Relaxed structures: MgCdGe2As4

Hydrostatic pressure was applied to MgCdGe2As4. The atoms and the lattice relaxed at each pressure.

MgCdGe2As4 (I-4), relaxed in HSE06 (our DFT code):
{"group": "I-4", "cell": {"a": 5.974, "c": 11.209}, "sites": [["As", "8g", 0.2224, 0.2531, 0.3767], ["Cd", "2d", 0, 0.5, 0.75], ["Ge", "2b", 0, 0, 0.5], ["Ge", "2c", 0, 0.5, 0.25], ["Mg", "2a", 0, 0, 0]]}

MgCdGe2As4 (I-4), relaxed in vdW-DF2 (VASP):
{"group": "I-4", "cell": {"a": 6.182, "c": 11.802}, "sites": [["As", "8g", 0.229, 0.2559, 0.3777], ["Cd", "2d", 0, 0.5, 0.75], ["Ge", "2b", 0, 0, 0.5], ["Ge", "2c", 0, 0.5, 0.25], ["Mg", "2a", 0, 0, 0]]}

MgCdGe2As4 (I-4), at 1 GPa, relaxed in HSE06 (our DFT code):
{"group": "I-4", "cell": {"a": 5.945, "c": 11.137}, "sites": [["As", "8g", 0.2228, 0.2532, 0.3768], ["Cd", "2d", 0, 0.5, 0.75], ["Ge", "2b", 0, 0, 0.5], ["Ge", "2c", 0, 0.5, 0.25], ["Mg", "2a", 0, 0, 0]]}

MgCdGe2As4 (I-4), at 1 GPa, relaxed in PBEsol (our DFT code):
{"group": "I-4", "cell": {"a": 5.923, "c": 11.107}, "sites": [["As", "8g", 0.2251, 0.2522, 0.3764], ["Cd", "2d", 0, 0.5, 0.75], ["Ge", "2b", 0, 0, 0.5], ["Ge", "2c", 0, 0.5, 0.25], ["Mg", "2a", 0, 0, 0]]}

MgCdGe2As4 (I-4), at 1 GPa, relaxed in r2SCAN (our DFT code):
{"group": "I-4", "cell": {"a": 5.942, "c": 11.123}, "sites": [["As", "8g", 0.2233, 0.2533, 0.3769], ["Cd", "2d", 0, 0.5, 0.75], ["Ge", "2b", 0, 0, 0.5], ["Ge", "2c", 0, 0.5, 0.25], ["Mg", "2a", 0, 0, 0]]}

MgCdGe2As4 (I-4), at 1 GPa, relaxed in vdW-DF2 (VASP):
{"group": "I-4", "cell": {"a": 6.139, "c": 11.699}, "sites": [["As", "8g", 0.2292, 0.2561, 0.3778], ["Cd", "2d", 0, 0.5, 0.75], ["Ge", "2b", 0, 0, 0.5], ["Ge", "2c", 0, 0.5, 0.25], ["Mg", "2a", 0, 0, 0]]}

MgCdGe2As4 (I-4), at 1 GPa, relaxed in SCAN (GPAW):
{"group": "I-4", "cell": {"a": 5.924, "c": 11.131}, "sites": [["As", "8g", 0.2245, 0.2526, 0.3765], ["Cd", "2d", 0, 0.5, 0.75], ["Ge", "2b", 0, 0, 0.5], ["Ge", "2c", 0, 0.5, 0.25], ["Mg", "2a", 0, 0, 0]]}

MgCdGe2As4 (I-4), at 2 GPa, relaxed in HSE06 (our DFT code):
{"group": "I-4", "cell": {"a": 5.92, "c": 11.068}, "sites": [["As", "8g", 0.2231, 0.2534, 0.3769], ["Cd", "2d", 0, 0.5, 0.75], ["Ge", "2b", 0, 0, 0.5], ["Ge", "2c", 0, 0.5, 0.25], ["Mg", "2a", 0, 0, 0]]}

MgCdGe2As4 (I-4), at 2 GPa, relaxed in PBEsol (our DFT code):
{"group": "I-4", "cell": {"a": 5.897, "c": 11.033}, "sites": [["As", "8g", 0.2254, 0.2524, 0.3765], ["Cd", "2d", 0, 0.5, 0.75], ["Ge", "2b", 0, 0, 0.5], ["Ge", "2c", 0, 0.5, 0.25], ["Mg", "2a", 0, 0, 0]]}

MgCdGe2As4 (I-4), at 2 GPa, relaxed in r2SCAN (our DFT code):
{"group": "I-4", "cell": {"a": 5.916, "c": 11.053}, "sites": [["As", "8g", 0.2236, 0.2535, 0.377], ["Cd", "2d", 0, 0.5, 0.75], ["Ge", "2b", 0, 0, 0.5], ["Ge", "2c", 0, 0.5, 0.25], ["Mg", "2a", 0, 0, 0]]}

MgCdGe2As4 (I-4), at 2 GPa, relaxed in vdW-DF2 (VASP):
{"group": "I-4", "cell": {"a": 6.1, "c": 11.603}, "sites": [["As", "8g", 0.2294, 0.2563, 0.3779], ["Cd", "2d", 0, 0.5, 0.75], ["Ge", "2b", 0, 0, 0.5], ["Ge", "2c", 0, 0.5, 0.25], ["Mg", "2a", 0, 0, 0]]}

MgCdGe2As4 (I-4), at 2 GPa, relaxed in SCAN (GPAW):
{"group": "I-4", "cell": {"a": 5.898, "c": 11.064}, "sites": [["As", "8g", 0.2249, 0.2528, 0.3766], ["Cd", "2d", 0, 0.5, 0.75], ["Ge", "2b", 0, 0, 0.5], ["Ge", "2c", 0, 0.5, 0.25], ["Mg", "2a", 0, 0, 0]]}

MgCdGe2As4 (I-4), at 3 GPa, relaxed in HSE06 (our DFT code):
{"group": "I-4", "cell": {"a": 5.896, "c": 11.002}, "sites": [["As", "8g", 0.2234, 0.2535, 0.377], ["Cd", "2d", 0, 0.5, 0.75], ["Ge", "2b", 0, 0, 0.5], ["Ge", "2c", 0, 0.5, 0.25], ["Mg", "2a", 0, 0, 0]]}

MgCdGe2As4 (I-4), at 3 GPa, relaxed in PBEsol (our DFT code):
{"group": "I-4", "cell": {"a": 5.874, "c": 10.961}, "sites": [["As", "8g", 0.2257, 0.2526, 0.3766], ["Cd", "2d", 0, 0.5, 0.75], ["Ge", "2b", 0, 0, 0.5], ["Ge", "2c", 0, 0.5, 0.25], ["Mg", "2a", 0, 0, 0]]}

MgCdGe2As4 (I-4), at 3 GPa, relaxed in r2SCAN (our DFT code):
{"group": "I-4", "cell": {"a": 5.892, "c": 10.986}, "sites": [["As", "8g", 0.2239, 0.2536, 0.3771], ["Cd", "2d", 0, 0.5, 0.75], ["Ge", "2b", 0, 0, 0.5], ["Ge", "2c", 0, 0.5, 0.25], ["Mg", "2a", 0, 0, 0]]}

MgCdGe2As4 (I-4), at 3 GPa, relaxed in vdW-DF2 (VASP):
{"group": "I-4", "cell": {"a": 6.066, "c": 11.514}, "sites": [["As", "8g", 0.2296, 0.2564, 0.378], ["Cd", "2d", 0, 0.5, 0.75], ["Ge", "2b", 0, 0, 0.5], ["Ge", "2c", 0, 0.5, 0.25], ["Mg", "2a", 0, 0, 0]]}

MgCdGe2As4 (I-4), at 3 GPa, relaxed in SCAN (GPAW):
{"group": "I-4", "cell": {"a": 5.875, "c": 11.0}, "sites": [["As", "8g", 0.2252, 0.2529, 0.3767], ["Cd", "2d", 0, 0.5, 0.75], ["Ge", "2b", 0, 0, 0.5], ["Ge", "2c", 0, 0.5, 0.25], ["Mg", "2a", 0, 0, 0]]}
